Relaxed structures: LiPd2Ge

Films of LiPd2Ge with (110) faces were cut to different thicknesses. Each has the bulk's composition, and bare surfaces. Indices refer to the conventional cell of the ordered crystal (Fm-3m). The in-plane lattice was held at the bulk's, and all atoms relaxed.

The (110) surface of LiPd2Ge (Fm-3m), 4.2 Å film, relaxed in r2SCAN (VASP):
8
Lattice="4.2623 0 0 0 6.0278 0 0 0 15.1209" pbc="T T F"
Li 2.131 0 5.984
Ge 2.131 3.014 6.494
Pd 0 1.65 6.7
Pd 0 4.378 6.7
Pd 2.131 1.364 8.421
Pd 2.131 4.664 8.421
Ge 0 0 8.627
Li 0 3.014 9.137

The (110) surface of LiPd2Ge (Fm-3m), 6.4 Å film, relaxed in r2SCAN (VASP):
12
Lattice="4.2623 0 0 0 6.0278 0 0 0 17.2417" pbc="T T F"
Li 2.131 0 6.064
Ge 2.131 3.014 6.548
Pd 0 1.593 6.663
Pd 0 4.435 6.663
Ge 0 0 8.621
Pd 2.131 1.459 8.621
Li 0 3.014 8.621
Pd 2.131 4.569 8.621
Pd 0 1.593 10.579
Pd 0 4.435 10.579
Ge 2.131 3.014 10.694
Li 2.131 0 11.178

The (110) surface of LiPd2Ge (Fm-3m), 8.5 Å film, relaxed in r2SCAN (VASP):
16
Lattice="4.2623 0 0 0 6.0278 0 0 0 19.3626" pbc="T T F"
Li 2.131 0 6.132
Ge 2.131 3.014 6.454
Pd 0 1.625 6.669
Pd 0 4.402 6.669
Ge 0 0 8.569
Pd 2.131 1.518 8.624
Pd 2.131 4.509 8.624
Li 0 3.014 8.718
Li 2.131 0 10.645
Pd 0 1.495 10.739
Pd 0 4.532 10.739
Ge 2.131 3.014 10.794
Pd 2.131 1.389 12.693
Pd 2.131 4.639 12.693
Ge 0 0 12.908
Li 0 3.014 13.23

The (110) surface of LiPd2Ge (Fm-3m), 10.6 Å film, relaxed in r2SCAN (VASP):
20
Lattice="4.2623 0 0 0 6.0278 0 0 0 21.4834" pbc="T T F"
Li 2.131 0 6.104
Ge 2.131 3.014 6.508
Pd 0 1.618 6.668
Pd 0 4.41 6.668
Ge 0 0 8.563
Pd 2.131 1.494 8.625
Pd 2.131 4.534 8.625
Li 0 3.014 8.734
Li 2.131 0 10.742
Pd 0 1.456 10.742
Ge 2.131 3.014 10.742
Pd 0 4.572 10.742
Li 0 3.014 12.749
Ge 0 0 12.92
Pd 2.131 1.494 12.858
Pd 2.131 4.534 12.858
Pd 0 1.618 14.816
Pd 0 4.41 14.816
Ge 2.131 3.014 14.975
Li 2.131 0 15.38

The (110) surface of LiPd2Ge (Fm-3m), 10.6 Å film, relaxed in PBEsol (VASP):
20
Lattice="4.2352 0 0 0 5.9895 0 0 0 21.4834" pbc="T T F"
Li 2.118 0 6.096
Ge 2.118 2.995 6.524
Pd 0 1.606 6.691
Pd 0 4.384 6.691
Ge 0 0 8.585
Pd 2.118 1.482 8.635
Pd 2.118 4.508 8.635
Li 0 2.995 8.749
Li 2.118 0 10.742
Pd 0 1.448 10.742
Ge 2.118 2.995 10.742
Pd 0 4.541 10.742
Li 0 2.995 12.734
Pd 2.118 1.482 12.849
Pd 2.118 4.508 12.849
Ge 0 0 12.899
Pd 0 1.606 14.793
Pd 0 4.384 14.793
Ge 2.118 2.995 14.959
Li 2.118 0 15.387
